Relaxed structures from a DFT study of Be on In's site in InAs (F-43m)

They can include metastable forms and reference structures, such as a clean host or a free molecule. Learned potentials proposed many of the starting structures, and made any amorphous part.

A periodic cell (As27BeIn26, charge -1), relaxed in r2SCAN+rVV10:
54
Lattice="9.1235 0 -9.1235 0 9.1235 -9.1235 9.1235 9.1235 0" pbc="T T T"
In 12.094 12.099 -18.224
In 15.254 15.261 -18.205
As 10.445 10.463 -16.927
As 16.874 16.89 -16.875
As 13.673 13.671 -16.749
In 12.096 9.175 -15.275
In 9.148 12.1 -15.276
In 18.208 15.263 -15.253
In 15.256 18.23 -15.256
In 15.194 12.176 -15.194
In 12.173 15.194 -15.197
As 10.642 7.609 -13.7
As 7.6 10.648 -13.689
As 13.683 10.618 -13.688
As 10.623 13.671 -13.697
As 16.747 13.674 -13.677
As 13.684 16.739 -13.685
In 12.166 6.103 -12.164
In 9.124 9.126 -12.169
In 12.177 12.174 -12.176
In 15.199 15.195 -12.172
In 15.272 9.177 -12.096
In 18.224 12.103 -12.095
In 9.171 15.261 -12.113
In 12.118 18.231 -12.11
As 10.648 4.561 -10.649
As 7.6 7.599 -10.647
As 13.7 7.609 -10.641
As 4.562 10.649 -10.646
As 10.645 10.646 -10.647
As 7.61 13.703 -10.638
As 13.694 13.674 -10.623
As 10.501 16.89 -10.491
As 16.917 10.472 -10.449
In 12.121 15.262 -9.157
In 9.123 6.078 -9.123
In 6.08 9.126 -9.121
In 12.168 9.124 -9.123
In 15.272 12.103 -9.143
In 9.126 12.173 -9.12
Be 9.118 18.184 -9.129
As 7.597 4.561 -7.597
As 4.55 7.609 -7.601
As 10.644 7.598 -7.6
As 7.602 10.646 -7.599
As 13.685 10.647 -7.6
As 10.641 13.702 -7.605
In 3.038 3.055 -6.082
In 6.085 6.103 -6.076
In 9.124 9.125 -6.073
As 4.562 4.57 -4.56
As 10.646 10.647 -4.556
As 7.607 7.608 -4.541
In 6.091 3.057 -3.034

A periodic cell (As64BeIn63, charge -1), relaxed in r2SCAN+rVV10:
128
Lattice="-12.1647 0 12.1647 0 12.1647 12.1647 -12.1647 12.1647 0" pbc="T T T"
As -10.649 10.646 4.545
As -13.686 13.681 4.546
As -4.561 4.562 4.562
As -7.604 7.606 4.561
In -6.082 6.086 6.083
In -9.133 9.133 6.073
In -12.166 12.164 6.069
In -15.199 15.199 6.074
As -7.602 4.562 7.604
As -10.646 7.603 7.601
As -4.559 7.606 7.605
As -13.688 10.643 7.598
As -7.603 10.646 7.602
As -16.727 13.683 7.601
As -10.645 13.686 7.598
As -13.684 16.727 7.601
In -9.13 6.077 9.129
In -12.169 9.123 9.123
In -6.074 9.133 9.132
In -15.206 12.163 9.122
In -9.123 12.169 9.123
In -18.254 15.2 9.13
In -12.162 15.207 9.122
In -15.196 18.258 9.132
As -10.644 4.548 10.645
As -13.685 7.597 10.643
As -7.602 7.603 10.646
As -16.73 10.642 10.641
As -10.644 10.644 10.644
As -4.547 10.645 10.649
As -19.781 13.681 10.644
As -13.685 13.685 10.644
As -7.598 13.686 10.645
As -16.726 16.728 10.645
As -10.642 16.73 10.643
As -13.681 19.783 10.648
In -12.165 6.069 12.165
In -15.206 9.123 12.161
In -9.123 9.123 12.169
In -18.258 12.164 12.163
In -12.164 12.164 12.165
In -6.071 12.164 12.167
In -21.364 15.128 12.193
In -15.206 15.207 12.167
In -9.122 15.207 12.163
In -18.251 18.243 12.174
In -12.164 18.258 12.165
In -15.136 21.356 12.2
Be -12.166 24.315 12.165
As -22.982 13.507 13.511
As -13.513 22.976 13.513
As -13.684 4.547 13.685
As -16.727 7.603 13.683
As -10.643 7.597 13.686
As -19.782 10.645 13.681
As -13.684 10.643 13.686
As -7.598 10.642 13.688
As -16.73 13.686 13.685
As -10.644 13.685 13.686
As -4.547 13.681 13.687
As -19.797 16.695 13.667
As -13.686 16.73 13.687
As -7.602 16.728 13.685
As -16.704 19.788 13.67
As -10.646 19.783 13.682
In -21.361 12.195 15.132
In -24.3 15.128 15.13
In -12.2 21.355 15.136
In -15.135 24.294 15.134
In -15.199 6.077 15.2
In -18.255 9.132 15.198
In -12.16 9.123 15.207
In -15.206 12.169 15.207
In -9.122 12.162 15.208
In -18.261 15.205 15.206
In -12.167 15.207 15.208
In -6.075 15.2 15.2
In -21.288 18.23 15.205
In -15.209 18.256 15.209
In -9.131 18.258 15.198
In -18.236 21.284 15.208
As -13.682 7.603 16.728
As -16.726 10.645 16.727
As -10.641 10.642 16.732
As -19.793 13.667 16.7
As -13.683 13.685 16.732
As -7.601 13.683 16.728
As -22.826 16.695 16.697
As -16.727 16.721 16.727
As -10.644 16.728 16.728
As -19.77 19.764 16.724
As -13.671 19.788 16.703
As -16.701 22.821 16.701
In -18.247 12.174 18.247
In -21.288 15.205 18.232
In -24.319 18.243 18.244
In -18.247 18.245 18.247
In -15.208 21.284 18.235
In -18.247 24.318 18.247
In -15.196 9.133 18.257
In -12.162 12.164 18.261
In -15.206 15.205 18.261
In -9.129 15.2 18.255
In -12.174 18.243 18.251
In -21.285 21.284 18.259
As -13.679 10.645 19.784
As -16.7 13.667 19.794
As -10.641 13.681 19.783
As -19.767 16.721 19.767
As -13.668 16.695 19.797
As -22.823 19.789 19.791
As -16.724 19.764 19.769
As -19.793 22.822 19.793
In -18.233 15.205 21.288
In -15.206 18.231 21.289
In -21.284 18.256 21.286
In -18.258 21.284 21.286
In -15.133 12.194 21.362
In -12.193 15.129 21.363
In -24.292 21.356 21.359
In -21.359 24.294 21.361
As -16.697 16.695 22.826
As -19.789 19.788 22.824
As -13.512 13.508 22.981
As -22.981 22.978 22.983
In -15.131 15.129 24.301
In -18.243 18.243 24.32
In -21.356 21.356 24.295

A periodic cell (As27BeIn26, charge -1), relaxed in HSE06:
54
Lattice="9.1235 0 -9.1235 0 9.1235 -9.1235 9.1235 9.1235 0" pbc="T T T"
In 12.094 12.099 -18.224
In 15.254 15.261 -18.205
As 10.445 10.463 -16.927
As 16.874 16.89 -16.875
As 13.673 13.671 -16.749
In 12.096 9.175 -15.275
In 9.148 12.1 -15.276
In 18.208 15.263 -15.253
In 15.256 18.23 -15.256
In 15.194 12.176 -15.194
In 12.173 15.194 -15.197
As 10.642 7.609 -13.7
As 7.6 10.648 -13.689
As 13.683 10.618 -13.688
As 10.623 13.671 -13.697
As 16.747 13.674 -13.677
As 13.684 16.739 -13.685
In 12.166 6.103 -12.164
In 9.124 9.126 -12.169
In 12.177 12.174 -12.176
In 15.199 15.195 -12.172
In 15.272 9.177 -12.096
In 18.224 12.103 -12.095
In 9.171 15.261 -12.113
In 12.118 18.231 -12.11
As 10.648 4.561 -10.649
As 7.6 7.599 -10.647
As 13.7 7.609 -10.641
As 4.562 10.649 -10.646
As 10.645 10.646 -10.647
As 7.61 13.703 -10.638
As 13.694 13.674 -10.623
As 10.501 16.89 -10.491
As 16.917 10.472 -10.449
In 12.121 15.262 -9.157
In 9.123 6.078 -9.123
In 6.08 9.126 -9.121
In 12.168 9.124 -9.123
In 15.272 12.103 -9.143
In 9.126 12.173 -9.12
Be 9.118 18.184 -9.129
As 7.597 4.561 -7.597
As 4.55 7.609 -7.601
As 10.644 7.598 -7.6
As 7.602 10.646 -7.599
As 13.685 10.647 -7.6
As 10.641 13.702 -7.605
In 3.038 3.055 -6.082
In 6.085 6.103 -6.076
In 9.124 9.125 -6.073
As 4.562 4.57 -4.56
As 10.646 10.647 -4.556
As 7.607 7.608 -4.541
In 6.091 3.057 -3.034

A periodic cell (As27BeIn26, net moment 1 μB), relaxed in HSE06:
54
Lattice="9.1235 0 -9.1235 0 9.1235 -9.1235 9.1235 9.1235 0" pbc="T T T"
In 12.097 12.107 -18.223
In 15.256 15.267 -18.205
As 10.451 10.458 -16.922
As 16.879 16.888 -16.878
As 13.676 13.667 -16.747
In 12.098 9.174 -15.275
In 9.149 12.107 -15.274
In 18.209 15.267 -15.256
In 15.257 18.231 -15.257
In 15.194 12.177 -15.194
In 12.174 15.2 -15.197
As 10.64 7.603 -13.699
As 7.599 10.642 -13.691
As 13.681 10.612 -13.686
As 10.623 13.668 -13.696
As 16.745 13.67 -13.678
As 13.684 16.736 -13.685
In 12.165 6.109 -12.163
In 9.122 9.131 -12.17
In 12.176 12.179 -12.176
In 15.197 15.201 -12.172
In 15.271 9.177 -12.099
In 18.223 12.109 -12.097
In 9.169 15.265 -12.109
In 12.116 18.231 -12.109
As 10.648 4.554 -10.648
As 7.598 7.594 -10.647
As 13.699 7.604 -10.64
As 4.56 10.643 -10.647
As 10.646 10.64 -10.647
As 7.609 13.698 -10.637
As 13.692 13.669 -10.624
As 16.912 10.468 -10.454
As 10.496 16.889 -10.486
In 12.116 15.265 -9.159
In 9.123 6.084 -9.123
In 6.079 9.132 -9.121
In 12.169 9.13 -9.121
In 15.271 12.109 -9.144
In 9.127 12.177 -9.122
Be 9.117 18.198 -9.129
As 7.598 4.555 -7.598
As 4.55 7.601 -7.606
As 10.645 7.594 -7.598
As 7.603 10.642 -7.599
As 13.687 10.641 -7.598
As 10.641 13.695 -7.604
In 3.039 3.061 -6.081
In 6.086 6.109 -6.078
In 9.125 9.131 -6.072
As 4.563 4.567 -4.559
As 10.649 10.641 -4.554
As 7.61 7.601 -4.542
In 6.091 3.062 -3.035

A periodic cell (As27BeIn26, charge -1), relaxed in DD-RSH-CAM:
54
Lattice="9.1235 0 -9.1235 0 9.1235 -9.1235 9.1235 9.1235 0" pbc="T T T"
In 12.094 12.099 -18.224
In 15.254 15.261 -18.205
As 10.445 10.463 -16.927
As 16.874 16.89 -16.875
As 13.673 13.671 -16.749
In 12.096 9.175 -15.275
In 9.148 12.1 -15.276
In 18.208 15.263 -15.253
In 15.256 18.23 -15.256
In 15.194 12.176 -15.194
In 12.173 15.194 -15.197
As 10.642 7.609 -13.7
As 7.6 10.648 -13.689
As 13.683 10.618 -13.688
As 10.623 13.671 -13.697
As 16.747 13.674 -13.677
As 13.684 16.739 -13.685
In 12.166 6.103 -12.164
In 9.124 9.126 -12.169
In 12.177 12.174 -12.176
In 15.199 15.195 -12.172
In 15.272 9.177 -12.096
In 18.224 12.103 -12.095
In 9.171 15.261 -12.113
In 12.118 18.231 -12.11
As 10.648 4.561 -10.649
As 7.6 7.599 -10.647
As 13.7 7.609 -10.641
As 4.562 10.649 -10.646
As 10.645 10.646 -10.647
As 7.61 13.703 -10.638
As 13.694 13.674 -10.623
As 10.501 16.89 -10.491
As 16.917 10.472 -10.449
In 12.121 15.262 -9.157
In 9.123 6.078 -9.123
In 6.08 9.126 -9.121
In 12.168 9.124 -9.123
In 15.272 12.103 -9.143
In 9.126 12.173 -9.12
Be 9.118 18.184 -9.129
As 7.597 4.561 -7.597
As 4.55 7.609 -7.601
As 10.644 7.598 -7.6
As 7.602 10.646 -7.599
As 13.685 10.647 -7.6
As 10.641 13.702 -7.605
In 3.038 3.055 -6.082
In 6.085 6.103 -6.076
In 9.124 9.125 -6.073
As 4.562 4.57 -4.56
As 10.646 10.647 -4.556
As 7.607 7.608 -4.541
In 6.091 3.057 -3.034

A periodic cell (As27BeIn26, net moment 1 μB), relaxed in DD-RSH-CAM:
54
Lattice="9.1235 0 -9.1235 0 9.1235 -9.1235 9.1235 9.1235 0" pbc="T T T"
In 12.096 12.105 -18.221
In 15.257 15.267 -18.203
As 10.446 10.455 -16.927
As 16.88 16.891 -16.879
As 13.676 13.667 -16.749
In 12.095 9.177 -15.277
In 9.151 12.105 -15.276
In 18.207 15.267 -15.256
In 15.257 18.23 -15.257
In 15.193 12.178 -15.193
In 12.174 15.199 -15.197
As 10.641 7.603 -13.701
As 7.599 10.643 -13.692
As 13.681 10.61 -13.687
As 10.621 13.668 -13.696
As 16.746 13.67 -13.677
As 13.684 16.738 -13.685
In 12.165 6.109 -12.163
In 9.123 9.131 -12.171
In 12.177 12.179 -12.177
In 15.196 15.199 -12.173
In 15.273 9.18 -12.097
In 18.221 12.108 -12.096
In 9.171 15.266 -12.108
In 12.116 18.231 -12.109
As 10.648 4.554 -10.649
As 7.598 7.594 -10.648
As 13.701 7.604 -10.641
As 4.56 10.644 -10.647
As 10.647 10.64 -10.647
As 7.609 13.699 -10.637
As 13.693 13.669 -10.622
As 10.495 16.891 -10.485
As 16.916 10.465 -10.45
In 12.115 15.265 -9.161
In 9.123 6.083 -9.123
In 6.079 9.132 -9.121
In 12.17 9.13 -9.122
In 15.272 12.108 -9.146
In 9.127 12.177 -9.121
Be 9.117 18.195 -9.129
As 7.598 4.555 -7.597
As 4.549 7.601 -7.605
As 10.646 7.593 -7.598
As 7.603 10.642 -7.599
As 13.688 10.642 -7.598
As 10.641 13.697 -7.604
In 3.039 3.061 -6.081
In 6.086 6.109 -6.078
In 9.125 9.131 -6.072
As 4.563 4.568 -4.559
As 10.648 10.642 -4.553
As 7.609 7.601 -4.54
In 6.091 3.063 -3.035
